Relaxed structures: YScN2

In YScN2, every Y atom was replaced by Al, Ga, In or Bi. Each began in the structure of YScN2, and the atoms and the lattice relaxed within its symmetry.

BiScN2 (C2/m), unstable to distortion according to a learned potential, relaxed in PBEsol (Quantum ESPRESSO):
{"group": "C2/m", "cell": {"a": 11.157, "b": 3.362, "c": 6.035, "beta": 101.42}, "sites": [["Bi", "4i", 0.1234, 0.5, 0.8649], ["N", "2a", 0, 0, 0], ["N", "2d", 0, 0.5, 0.5], ["N", "4i", 0.2389, 0.5, 0.2979], ["Sc", "4i", 0.1314, 0, 0.3863]]}

BiScN2 (C2/m), held on the lattice of YScN2, relaxed in PBEsol (Quantum ESPRESSO):
{"group": "C2/m", "cell": {"a": 10.946, "b": 3.303, "c": 5.738, "beta": 100.11}, "sites": [["Bi", "4i", 0.1265, 0.5, 0.8682], ["N", "2a", 0, 0, 0], ["N", "2d", 0, 0.5, 0.5], ["N", "4i", 0.2372, 0.5, 0.2955], ["Sc", "4i", 0.1277, 0, 0.3838]]}
